Relaxed structures: Ti3TaRu4

One point defect at a time was put into Ti3TaRu4: Ta-on-Ti antisite (8-fold site); Ta-on-Ru antisite (8-fold site); Ta vacancy. The perfect cell has 32 atoms. Its lattice was held, and the atoms relaxed.

A neutral Ta-on-Ti antisite (8-fold site) in Ti3TaRu4 (P4/mmm), 32-atom cell, relaxed in r2SCAN:
{"group": "I4/mmm", "cell": {"a": 6.177, "c": 24.714}, "sites": [["Ru", "16m", 0.249, 0.249, 0.4376], ["Ru", "16m", 0.2498, 0.2498, 0.3146], ["Ta", "2a", 0, 0, 0], ["Ta", "4d", 0, 0.5, 0.25], ["Ta", "4e", 0, 0, 0.2499], ["Ti", "2b", 0, 0, 0.5], ["Ti", "4c", 0, 0.5, 0], ["Ti", "4e", 0, 0, 0.1235], ["Ti", "4e", 0, 0, 0.3767], ["Ti", "8g", 0, 0.5, 0.1231]]}

A neutral Ta-on-Ti antisite (8-fold site) in Ti3TaRu4 (P4/mmm), 32-atom cell, relaxed in PBEsol:
{"group": "I4/mmm", "cell": {"a": 6.138, "c": 24.568}, "sites": [["Ru", "16m", 0.2487, 0.2487, 0.4376], ["Ru", "16m", 0.2498, 0.2498, 0.3151], ["Ta", "2a", 0, 0, 0], ["Ta", "4d", 0, 0.5, 0.25], ["Ta", "4e", 0, 0, 0.2499], ["Ti", "2b", 0, 0, 0.5], ["Ti", "4c", 0, 0.5, 0], ["Ti", "4e", 0, 0, 0.1234], ["Ti", "4e", 0, 0, 0.3768], ["Ti", "8g", 0, 0.5, 0.123]]}

A neutral Ta-on-Ru antisite (8-fold site) in Ti3TaRu4 (P4/mmm), 32-atom cell, relaxed in r2SCAN:
{"group": "I4mm", "cell": {"a": 6.177, "c": 24.714}, "sites": [["Ru", "2a", 0, 0, 0.0629], ["Ru", "2a", 0, 0, 0.1855], ["Ru", "2a", 0, 0, 0.3126], ["Ru", "2a", 0, 0, 0.5636], ["Ru", "2a", 0, 0, 0.6863], ["Ru", "2a", 0, 0, 0.8136], ["Ru", "2a", 0, 0, 0.938], ["Ru", "4b", 0, 0.5, 0.0631], ["Ru", "4b", 0, 0.5, 0.1859], ["Ru", "4b", 0, 0.5, 0.3132], ["Ru", "4b", 0, 0.5, 0.4381], ["Ta", "2a", 0, 0, 0.4381], ["Ta", "8c", 0.25, 0.25, 0.25], ["Ti", "8c", 0.2487, 0.2487, 0.8773], ["Ti", "8c", 0.2488, 0.2488, 0.0001], ["Ti", "8c", 0.2498, 0.2498, 0.6222]]}

A neutral Ta-on-Ru antisite (8-fold site) in Ti3TaRu4 (P4/mmm), 32-atom cell, relaxed in PBEsol:
{"group": "I4mm", "cell": {"a": 6.138, "c": 24.568}, "sites": [["Ru", "2a", 0, 0, 0.0626], ["Ru", "2a", 0, 0, 0.1851], ["Ru", "2a", 0, 0, 0.3131], ["Ru", "2a", 0, 0, 0.5635], ["Ru", "2a", 0, 0, 0.6859], ["Ru", "2a", 0, 0, 0.8142], ["Ru", "2a", 0, 0, 0.9381], ["Ru", "4b", 0, 0.5, 0.0629], ["Ru", "4b", 0, 0.5, 0.1855], ["Ru", "4b", 0, 0.5, 0.3137], ["Ru", "4b", 0, 0.5, 0.4382], ["Ta", "2a", 0, 0, 0.4382], ["Ta", "8c", 0.2499, 0.2499, 0.25], ["Ti", "8c", 0.2487, 0.2487, 0.8773], ["Ti", "8c", 0.2488, 0.2488, 0.0002], ["Ti", "8c", 0.2498, 0.2498, 0.6222]]}

A neutral Ta vacancy in Ti3TaRu4 (P4/mmm), 32-atom cell, relaxed in r2SCAN:
{"group": "I4/mmm", "cell": {"a": 6.177, "c": 24.714}, "sites": [["Ru", "16m", 0.2494, 0.2494, 0.1878], ["Ru", "16m", 0.2497, 0.2497, 0.4365], ["Ta", "2b", 0, 0, 0.5], ["Ta", "4c", 0, 0.5, 0], ["Ti", "4d", 0, 0.5, 0.25], ["Ti", "4e", 0, 0, 0.1231], ["Ti", "4e", 0, 0, 0.2499], ["Ti", "4e", 0, 0, 0.3754], ["Ti", "8g", 0, 0.5, 0.126]]}

A neutral Ta vacancy in Ti3TaRu4 (P4/mmm), 32-atom cell, relaxed in PBEsol:
{"group": "I4/mmm", "cell": {"a": 6.138, "c": 24.568}, "sites": [["Ru", "16m", 0.2492, 0.2492, 0.0636], ["Ru", "16m", 0.2493, 0.2493, 0.1878], ["Ta", "2b", 0, 0, 0.5], ["Ta", "4c", 0, 0.5, 0], ["Ti", "4d", 0, 0.5, 0.25], ["Ti", "4e", 0, 0, 0.1236], ["Ti", "4e", 0, 0, 0.25], ["Ti", "4e", 0, 0, 0.3753], ["Ti", "8g", 0, 0.5, 0.126]]}
